Relaxed structures: LiBaAs

In LiBaAs, every Li atom was replaced by Cu, Ag or Au. Each began in the structure of LiBaAs, and the atoms and the lattice relaxed within its symmetry.

LiBaAs (P-6m2), relaxed in MS2 (GPAW):
{"group": "P-6m2", "cell": {"a": 4.516, "c": 4.579}, "sites": [["As", "1d", "1/3", "2/3", 0.5], ["Ba", "1e", "2/3", "1/3", 0], ["Li", "1b", 0, 0, 0.5]]}

CuBaAs (P-6m2), relaxed in LDA (GPAW):
{"group": "P-6m2", "cell": {"a": 4.221, "c": 4.573}, "sites": [["As", "1d", "1/3", "2/3", 0.5], ["Ba", "1e", "2/3", "1/3", 0], ["Cu", "1b", 0, 0, 0.5]]}

CuBaAs (P-6m2), relaxed in MS2 (GPAW):
{"group": "P-6m2", "cell": {"a": 4.29, "c": 4.644}, "sites": [["As", "1d", "1/3", "2/3", 0.5], ["Ba", "1e", "2/3", "1/3", 0], ["Cu", "1b", 0, 0, 0.5]]}

AgBaAs (P-6m2), relaxed in PBEsol (VASP):
{"group": "P-6m2", "cell": {"a": 4.524, "c": 4.54}, "sites": [["Ag", "1b", 0, 0, 0.5], ["As", "1d", "1/3", "2/3", 0.5], ["Ba", "1e", "2/3", "1/3", 0]]}

AgBaAs (P-6m2), relaxed in LDA (GPAW):
{"group": "P-6m2", "cell": {"a": 4.476, "c": 4.514}, "sites": [["Ag", "1b", 0, 0, 0.5], ["As", "1d", "1/3", "2/3", 0.5], ["Ba", "1e", "2/3", "1/3", 0]]}

AgBaAs (P-6m2), relaxed in MS2 (GPAW):
{"group": "P-6m2", "cell": {"a": 4.558, "c": 4.602}, "sites": [["Ag", "1b", 0, 0, 0.5], ["As", "1d", "1/3", "2/3", 0.5], ["Ba", "1e", "2/3", "1/3", 0]]}

AuBaAs (P-6m2), relaxed in LDA (GPAW):
{"group": "P-6m2", "cell": {"a": 4.466, "c": 4.532}, "sites": [["As", "1d", "1/3", "2/3", 0.5], ["Au", "1b", 0, 0, 0.5], ["Ba", "1e", "2/3", "1/3", 0]]}

AuBaAs (P-6m2), relaxed in MS2 (GPAW):
{"group": "P-6m2", "cell": {"a": 4.523, "c": 4.62}, "sites": [["As", "1d", "1/3", "2/3", 0.5], ["Au", "1b", 0, 0, 0.5], ["Ba", "1e", "2/3", "1/3", 0]]}
